Relaxed structures: GeSi2

A uniaxial stress strained GeSi2 along [001]. Positive strain is tensile. The atoms and the rest of the lattice relaxed, so that the only stress is the imposed one.

GeSi2 (I-4m2), -2% uniaxial strain along [001], relaxed in PBE (VASP):
{"group": "I-4m2", "cell": {"a": 3.951, "c": 16.299}, "sites": [["Ge", "4f", 0, 0.5, 0.5844], ["Si", "2a", 0, 0, 0], ["Si", "2c", 0, 0.5, 0.25], ["Si", "4e", 0, 0, 0.3308]]}

GeSi2 (I-4m2), -1% uniaxial strain along [001], relaxed in PBE (VASP):
{"group": "I-4m2", "cell": {"a": 3.94, "c": 16.465}, "sites": [["Ge", "4f", 0, 0.5, 0.0844], ["Si", "2b", 0, 0, 0.5], ["Si", "2d", 0, 0.5, 0.75], ["Si", "4e", 0, 0, 0.1692]]}

GeSi2 (I-4m2), +1% uniaxial strain along [001], relaxed in PBE (VASP):
{"group": "I-4m2", "cell": {"a": 3.919, "c": 16.798}, "sites": [["Ge", "4f", 0, 0.5, 0.5844], ["Si", "2a", 0, 0, 0], ["Si", "2c", 0, 0.5, 0.25], ["Si", "4e", 0, 0, 0.3308]]}

GeSi2 (I-4m2), +2% uniaxial strain along [001], relaxed in PBE (VASP):
{"group": "I-4m2", "cell": {"a": 3.91, "c": 16.964}, "sites": [["Ge", "4f", 0, 0.5, 0.5844], ["Si", "2a", 0, 0, 0], ["Si", "2c", 0, 0.5, 0.25], ["Si", "4e", 0, 0, 0.3308]]}

GeSi2 (I-4m2), +2% uniaxial strain along [001], other dimensions held, relaxed in PBE (VASP):
{"group": "I-4m2", "cell": {"a": 3.929, "c": 16.964}, "sites": [["Ge", "4f", 0, 0.5, 0.0844], ["Si", "2b", 0, 0, 0.5], ["Si", "2d", 0, 0.5, 0.75], ["Si", "4e", 0, 0, 0.1692]]}
